Relaxed structures: Co2Pd3Ni3

In Co2Pd3Ni3, one Pd atom in 9 (next to 2 Co, 5 Ni and 5 Pd) was replaced by Ag or Pt. All runs used one cell of 24 atoms, in which the atoms and the lattice relaxed.

Co2Pd3Ni3 (Cm), spin-polarized, relaxed in HSE06:
{"group": "Cm", "cell": {"a": 11.112, "b": 2.731, "c": 8.829, "beta": 127.67}, "sites": [["Co", "2a", 0.129, 0.5, 0.8749], ["Co", "2a", 0.3755, 0, 0.1288], ["Ni", "2a", 0.2467, 0, 0.7519], ["Ni", "2a", 0.2498, 0.5, 0.2391], ["Ni", "2a", 0.3735, 0.5, 0.6306], ["Pd", "2a", 0.1333, 0, 0.3766], ["Pd", "2a", 0.495, 0, 0.5055], ["Pd", "2a", 0.4973, 0.5, 0.9927]]}

Ag substituting for Pd (next to 2 Co, 5 Ni and 5 Pd) in Co2Pd3Ni3 (Cm), 1 in 9, spin-polarized, relaxed in r2SCAN:
24
Lattice="5.434 3.9871 -0.1041 -5.434 3.9871 0.1041 0.1623 3.9871 6.9199" pbc="T T T"
Pd 5.409 3.99 -0.092
Pd 0.054 2.658 0.044
Pd -0.025 5.313 0.012
Co 3.334 5.389 0.796
Co -2.1 3.914 0.901
Co -2.146 6.645 0.894
Ni 1.462 4.025 1.701
Ni 1.438 6.645 1.662
Ni -3.972 5.278 1.805
Ni -0.606 5.307 2.433
Ni -0.606 7.983 2.433
Ni -0.574 2.658 2.463
Pd 2.924 5.312 3.394
Pd -2.51 3.991 3.498
Pd -2.523 6.645 3.498
Pd 0.687 3.982 4.284
Ag 0.705 6.645 4.283
Pd 0.687 9.308 4.284
Ni 4.082 6.645 5.216
Ni -1.342 5.324 5.328
Ni -1.342 7.966 5.328
Co 2.296 5.266 6.134
Co 2.296 8.025 6.134
Co -3.209 6.645 6.173

Ag substituting for Pd (next to 2 Co, 5 Ni and 5 Pd) in Co2Pd3Ni3 (Cm), 1 in 9, spin-polarized, relaxed in PBEsol:
24
Lattice="5.4697 3.939 -0.0646 -5.4697 3.939 0.0646 0.2112 3.939 6.7918" pbc="T T T"
Pd 0.001 2.626 0.041
Pd 0.001 5.251 0.016
Pd 0.001 7.879 0.016
Co 3.362 5.252 0.79
Co -2.108 3.939 0.854
Co -2.104 6.565 0.859
Ni 1.474 6.565 1.625
Ni 1.473 3.941 1.664
Ni -3.997 5.25 1.728
Ni -0.585 2.626 2.447
Ni -0.59 5.225 2.415
Ni -0.59 7.905 2.415
Pd 2.942 5.251 3.345
Pd -2.527 3.94 3.409
Pd -2.513 6.565 3.413
Pd 0.744 3.933 4.21
Ag 0.727 6.565 4.206
Pd 0.744 9.197 4.21
Ni 4.162 6.565 5.142
Ni -1.316 5.233 5.218
Ni -1.316 7.897 5.218
Co 2.324 5.237 6.023
Co 2.324 7.893 6.023
Co -3.153 6.565 6.06

Ag substituting for Pd (next to 2 Co, 5 Ni and 5 Pd) in Co2Pd3Ni3 (Cm), 1 in 9, spin-polarized, relaxed in HSE06:
24
Lattice="5.486 4.1172 -0.0972 -5.486 4.1172 0.0972 0.1759 4.1172 7.0935" pbc="T T T"
Pd -0.002 2.745 0.039
Pd 0.011 5.489 0.033
Pd 0.011 8.235 0.033
Co 3.386 5.488 0.834
Co -2.099 4.119 0.931
Co -2.087 6.862 0.925
Ni 1.46 6.862 1.745
Ni 1.473 4.101 1.765
Ni -4.013 5.506 1.862
Ni -0.569 2.745 2.582
Ni -0.576 5.452 2.553
Ni -0.576 8.272 2.553
Pd 2.93 5.486 3.483
Pd -2.556 4.121 3.58
Pd -2.529 6.862 3.57
Pd 0.691 4.112 4.403
Ag 0.693 6.862 4.387
Pd 0.691 9.613 4.403
Ni 4.185 6.862 5.349
Ni -1.319 5.473 5.456
Ni -1.319 8.251 5.456
Co 2.238 5.467 6.178
Co -3.255 6.862 6.232
Co 2.238 8.257 6.178

Pt substituting for Pd (next to 2 Co, 5 Ni and 5 Pd) in Co2Pd3Ni3 (Cm), 1 in 9, spin-polarized, relaxed in r2SCAN:
24
Lattice="5.4729 3.9826 -0.0844 -5.4729 3.9826 0.0844 0.1874 3.9826 6.8465" pbc="T T T"
Pd -0.065 2.655 0.037
Pd 0.015 5.311 0.047
Pd 0.015 7.964 0.047
Co -2.159 4.034 0.848
Co 3.314 5.259 0.763
Co -2.097 6.638 0.868
Ni 1.451 3.948 1.682
Ni 1.465 6.638 1.696
Ni -4.022 5.345 1.766
Ni -0.592 2.655 2.471
Ni -0.581 5.297 2.47
Ni -0.581 7.979 2.47
Pd -2.541 3.981 3.434
Pd 2.932 5.312 3.35
Pd -2.53 6.638 3.439
Pd 0.743 3.976 4.258
Pt 0.717 6.638 4.251
Pd 0.743 9.299 4.258
Ni -1.311 5.29 5.237
Ni 4.183 6.638 5.156
Ni -1.311 7.986 5.237
Co 2.286 5.375 6.012
Co 2.286 7.901 6.012
Co -3.13 6.638 6.123

Pt substituting for Pd (next to 2 Co, 5 Ni and 5 Pd) in Co2Pd3Ni3 (Cm), 1 in 9, spin-polarized, relaxed in PBEsol:
24
Lattice="5.4834 3.9332 -0.0569 -5.4834 3.9332 0.0569 0.2208 3.9332 6.7544" pbc="T T T"
Pd -0.008 2.622 0.036
Pd -0.003 5.247 0.037
Pd -0.003 7.864 0.037
Co -2.116 3.935 0.838
Co 3.368 5.243 0.781
Co -2.114 6.555 0.837
Ni 1.477 3.927 1.645
Ni -4.006 5.25 1.702
Ni 1.478 6.555 1.66
Ni -0.584 2.622 2.436
Ni -0.582 5.249 2.442
Ni -0.582 7.862 2.442
Pd 2.949 5.243 3.33
Pd -2.535 3.934 3.387
Pd -2.545 6.555 3.385
Pd 0.753 3.928 4.194
Pt 0.754 6.555 4.192
Pd 0.753 9.182 4.194
Ni 4.199 6.555 5.117
Ni -1.284 5.251 5.168
Ni -1.284 7.859 5.168
Co 2.322 5.251 5.951
Co -3.155 6.555 6.019
Co 2.322 7.859 5.951

Pt substituting for Pd (next to 2 Co, 5 Ni and 5 Pd) in Co2Pd3Ni3 (Cm), 1 in 9, spin-polarized, relaxed in HSE06:
24
Lattice="5.5719 4.092 -0.0491 -5.5719 4.092 0.0491 0.237 4.092 6.9747" pbc="T T T"
Pd -0.013 2.728 0.064
Pd -0.006 5.458 0.054
Pd -0.006 8.182 0.054
Co 3.465 5.454 0.84
Co -2.107 4.094 0.889
Co -2.098 6.82 0.895
Ni 1.497 4.091 1.71
Ni 1.496 6.82 1.729
Ni -4.075 5.457 1.759
Ni -0.57 2.728 2.59
Ni -0.56 5.444 2.591
Ni -0.56 8.196 2.591
Pd 2.979 5.459 3.418
Pd -2.593 4.088 3.467
Pd -2.586 6.82 3.472
Pd 0.772 4.091 4.346
Pt 0.749 6.82 4.345
Pd 0.772 9.549 4.346
Ni -1.269 5.451 5.307
Ni 4.31 6.82 5.267
Ni -1.269 8.189 5.307
Co 2.313 5.465 6.054
Co -3.254 6.82 6.109
Co 2.313 8.175 6.054
